Relaxed structures: NiAl

In NiAl, every Al atom was replaced by Fe or Ru. Each began in the structure of NiAl, and the atoms and the lattice relaxed within its symmetry.

NiFe (Pm-3m), spin-polarized, unstable to distortion according to a learned potential, relaxed in PBEsol (VASP):
{"group": "Pm-3m", "cell": {"a": 2.807}, "sites": [["Fe", "1a", 0, 0, 0], ["Ni", "1b", 0.5, 0.5, 0.5]]}

NiRu (Pm-3m), unstable to distortion according to a learned potential, relaxed in PBEsol (VASP):
{"group": "Pm-3m", "cell": {"a": 2.878}, "sites": [["Ni", "1b", 0.5, 0.5, 0.5], ["Ru", "1a", 0, 0, 0]]}

NiRu (Pm-3m), held on the lattice of NiAl, spin-polarized, relaxed in PBEsol (VASP):
{"group": "Pm-3m", "cell": {"a": 2.863}, "sites": [["Ni", "1b", 0.5, 0.5, 0.5], ["Ru", "1a", 0, 0, 0]]}

NiRu (Pm-3m), held on the lattice of NiAl, spin-polarized, relaxed in PBE (Quantum ESPRESSO):
{"group": "Pm-3m", "cell": {"a": 2.893}, "sites": [["Ni", "1b", 0.5, 0.5, 0.5], ["Ru", "1a", 0, 0, 0]]}
